Crystal record: CaZr2Co2 (I4/mmm)

This crystal was modelled from CaHf2Ir2 (I4/mmm) by replacing Hf by Zr, then replacing Ir by Co.

Method
Structure relaxed by r2SCAN in our DFT code. Relaxed separately: the hybrid HSE06 (our DFT code), PBEsol (our DFT code) and the machine-learned potential PET-OMat-S.

Computing times, on virtual CPUs of a shared AMD EPYC server
Method | k-points | One run
r2SCAN (our DFT code) | 9×9×9 | 35 s on 1 CPU
PBEsol (our DFT code) | 9×9×9 | 31 s on 1 CPU
r2SCAN+rVV10 (our DFT code) | 9×9×9 | 21 s on 1 CPU
r2SCAN-L (VASP) | 9×9×9 | not given
HISS (our DFT code) | 7×7×7 | 33 s on 4 CPUs
HSE06 (our DFT code) | 7×7×7 | 39 s on 4 CPUs
PET-OMat-S | n/a | under 1 s on 1 CPU
PBEsol+DMFT (w2dynamics) | 10×10×10 | not given
One run is the wall time to compute the 5-atom cell from scratch, at fixed geometry with those k-points, plus any analysis of its bands, orbitals and charges, which differs between methods. DMFT's k-points and times are for primitive cells, which can have fewer atoms, and one run covers its bands and all the iterations of its loop.

The properties listed below are for a state with no moment on Co. HSE06 tends to make a metal's bands too wide and its moments too large, so a GGA is often nearer to measurement. The density of states is a broadened average over interpolated bands, and can be 20% or more from the value at the Fermi level itself.

Structure
The crystal is tetragonal, I4/mmm (No. 139), with a = 4.402 Å, c = 10.210 Å. Its sites are Ca 2a (0, 0, 0); Zr 4d (0, 1/2, 1/4); Co 4e (0, 0, 0.3892).

Stability
At 0 K, r2SCAN finds no imaginary vibration at the zone centre, though the hybrid HISS in our DFT code finds almost no stiffness against one strain. In r2SCAN it is unstable against its elements.

Properties
Property | r2SCAN | HSE06 | PBEsol | PET-OMat-S
Formation energy (eV/atom) | 0.030 | 0.228 | −0.082 | −0.098
Volume per atom (Å³) | 19.78 | 19.73 | 19.28 | 20.15
Bulk modulus (GPa) | n/a | 98 | 100 | 85
Density of states at E_F (states/eV per atom) | 0.79 | 0.59 | 0.82 | n/a
Shear modulus (GPa) | n/a | n/a | 31 | 31
Debye temperature from elasticity (K) | n/a | n/a | 288 | 287
Highest phonon at Γ (cm⁻¹) | 264 | 253 | 259 | 242

It has no band gap in r2SCAN, and the states at the Fermi level are mainly Zr d and Co d. It has none in HISS or HSE06 either. Dynamical mean-field theory (PBEsol+DMFT in w2dynamics; U = 7.3 eV and J = 0.88 eV on Co d) describes the paramagnet at 600 K. Such results depend on U and J. The paramagnet is a Fermi liquid. It has a mass enhancement of 1.1 and no large unscreened d moment.